K2SnCl2I4 (C2/m)

K2SnCl2I4 was built from K2HfCl2I4 (C2/m) by replacing Hf by Sn.

Structure relaxed by r2SCAN in our DFT code. Also run on that structure: G0W0@PBEsol (VASP). Relaxed separately: PBEsol (our DFT code).

Computing times, on virtual CPUs of a shared AMD EPYC server
Method | k-points | One run
r2SCAN (our DFT code) | 4×4×4 | 78 s on 1 CPU
PBEsol (our DFT code) | 4×4×4 | 44 s on 1 CPU
r2SCAN+D3(BJ)-ATM (our DFT code) | 4×4×4 | 30 s on 1 CPU
PBE0 (our DFT code) | 2×2×2 | 59 s on 1 CPU
HSE06 (our DFT code) | 2×2×2 | 61 s on 1 CPU
G0W0@PBEsol (VASP) | 2×2×2 | not given
evGW@r2SCAN (VASP) | 2×2×2 | not given
One run is the wall time to compute the 9-atom cell from scratch, at fixed geometry with those k-points, plus any analysis of its bands, orbitals and charges, which differs between methods. Semilocal runs correct the energies, forces and stresses of PBE0 (our DFT code) and HSE06 (our DFT code) for a coarse k-mesh, and a single run's time leaves them out.

The G0W0@PBEsol gap is rough, as its basis and k-mesh aren't fully converged. Spin-orbit coupling is left out of the properties listed below, though the crystal holds I. The formation energy's elemental references include the I2 molecule.

The crystal is monoclinic (C2/m). Its primitive cell in extended XYZ format, in Å:
9
Lattice="-4.0408 -4.0655 -5.1746 -4.0408 4.0655 -5.1746 8.1143 0 0.0063" pbc="T T T"
Cl -0.508 0 -2.437
Cl 0.541 0 -7.906
K 4.404 0 -2.576
K -4.371 0 -7.766
I -2.053 -2.049 -5.554
I 2.086 2.049 -4.789
I 2.086 -2.049 -4.789
I -2.053 2.049 -5.554
Sn 0 0 0

Sn has 2 Cl at 2.49 and 4 I at 2.86 Å.

Property | r2SCAN | G0W0@PBEsol | PBEsol
Band gap (eV) | 1.01 | 2.27 | 0.56
Formation energy (eV/atom) | −1.317 | n/a | −1.194
Volume per atom (Å³) | 37.91 | n/a | 36.15
Harmonic-mean electron mass (m_e) | 0.456 | n/a | 0.386
Harmonic-mean hole mass (m_e) | 0.91 | n/a | 0.81
Highest TO phonon at Γ (cm⁻¹) | 270 | n/a | 263

In r2SCAN the gap is direct; the valence edge is mainly I p; the conduction edge is mainly I p and Sn s. evGW@r2SCAN tends to overestimate gaps. The self-consistent evGW@r2SCAN in the program VASP gives a band gap of 3.15 eV. HLE16 in the program VASP disagrees on the harmonic-mean electron mass, giving 0.692 m_e.

At 0 K, r2SCAN finds it unstable, with imaginary vibration at the zone centre (down to 29i cm⁻¹).